MnCu4In3 (P3m1)

This crystal was derived from CoCu4In3 (P3m1; itself made from Cu by substitution) by replacing Co by Ag, then replacing Ag by Mn.

The geometry is from r2SCAN (VASP, 500 eV cutoff) under symmetry constraints. Values from PBEsol (GPAW) and the machine-learned potential PET-OMat-S follow a separate relaxation.

Computing times, on virtual CPUs of a shared Intel Xeon server
Method | k-points | One run
r2SCAN (VASP) | 15×15×2 | not given
r2SCAN (GPAW) | 15×15×2 | 8.6 min on 8 CPUs
PBEsol (GPAW) | 15×15×2 | 4.4 min on 8 CPUs
PET-OMat-S | n/a | under 1 s on 1 CPU
PBEsol+DMFT (w2dynamics) | 14×14×2 | not given
One run is the wall time to compute the 8-atom cell from scratch, at fixed geometry with those k-points, plus any analysis of its bands, orbitals and charges, which differs between methods. DMFT's k-points and times are for primitive cells, which can have fewer atoms, and one run covers its bands and all the iterations of its loop.

A machine-learned potential finds that this structure, once disturbed, distorts and gains at least 155 meV per atom. r2SCAN tends to overstate a metal's moments. The formation energy's elemental references include antiferromagnetic fcc Mn. The spins were started parallel, and another order may lie lower.

The crystal is trigonal (P3m1). Its primitive cell in JSON:
{"lattice_angstrom": [[3.0493, 0.0, 0.0], [-1.5247, 2.6408, 0.0], [0.0, 0.0, 16.949]], "species": ["Mn", "Cu", "Cu", "Cu", "Cu", "In", "In", "In"], "fractional": [[0.0, 0.0, 0.3848], [0.3333, 0.6667, 0.2717], [0.3333, 0.6667, 0.498], [0.3333, 0.6667, 0.7491], [0.0, 0.0, 0.8511], [0.3333, 0.6667, 0.9767], [0.6667, 0.3333, 0.1443], [0.6667, 0.3333, 0.6242]]}

Formation energy (eV/atom): r2SCAN gives 0.214, PBEsol gives 0.291, PET-OMat-S gives 0.249
Spin moment per atom (μB): r2SCAN gives 0.52, PBEsol gives 0.48
Volume per atom (Å³): r2SCAN gives 17.06, PBEsol gives 16.48, PET-OMat-S gives 17.31
Bulk modulus (GPa): PET-OMat-S gives 70

It has no band gap in r2SCAN. Dynamical mean-field theory (PBEsol+DMFT in w2dynamics; U = 6 eV and J = 0.76 eV on Mn d) describes the paramagnet at 600 K. Such results depend on U and J. The paramagnet is a metal whose carriers scatter strongly off the large moments of Mn, so no mass enhancement is given. It has unscreened d moments of up to 3.9 μB.

At 0 K, PET-OMat-S finds it unstable, with imaginary vibration in a supercell of 32 atoms (down to 66i cm⁻¹). In r2SCAN it is unstable against its elements.